Relaxed structures: Mo2V2Se3Te5

Sheets with different numbers of (001) layers were taken from layered Mo2V2Se3Te5, stacked as in the bulk. Indices refer to the conventional cell of the ordered crystal (Pm). Each sheet stands free in vacuum, and its atoms and in-plane lattice relaxed.

A sheet of Mo2V2Se3Te5 (Pm), 1 layer, relaxed in PBE+D3(BJ) (VASP):
12
Lattice="6.1722 0 0 0 3.3069 0 0 0 23.2462" pbc="T T F"
Se 3.867 1.653 6.443
Se 0.825 0 6.946
Mo 4.588 0 8.195
V 2.183 1.653 8.285
Se 6.068 1.653 9.516
Te 2.872 0 10.26
Te 5.703 0 12.613
Te 2.567 1.653 13.336
Mo 5.001 1.653 14.627
V 1.033 0 14.817
Te 3.433 0 16.246
Te 0.401 1.653 16.816

A sheet of Mo2V2Se3Te5 (Pm), 2 layers, relaxed in PBE+D3(BJ) (VASP):
24
Lattice="6.1748 0 0 0 3.3302 0 0 0 35.8511" pbc="T T F"
Se 3.782 1.665 6.417
Se 0.744 0 6.932
Mo 4.503 0 8.161
V 2.101 1.665 8.261
Se 5.981 1.665 9.479
Te 2.792 0 10.228
Te 5.726 0 12.56
Te 2.606 1.665 13.299
Mo 5.048 1.665 14.568
V 1.074 0 14.759
Te 3.47 0 16.123
Te 0.472 1.665 16.736
Se 3.972 1.665 19.12
Se 0.961 0 19.66
Mo 4.736 0 20.836
V 2.326 1.665 20.957
Se 0.031 1.665 22.18
Te 3.032 0 22.91
Te 5.932 0 25.255
Te 2.808 1.665 25.986
Mo 5.246 1.665 27.263
V 1.275 0 27.45
Te 3.678 0 28.874
Te 0.651 1.665 29.445
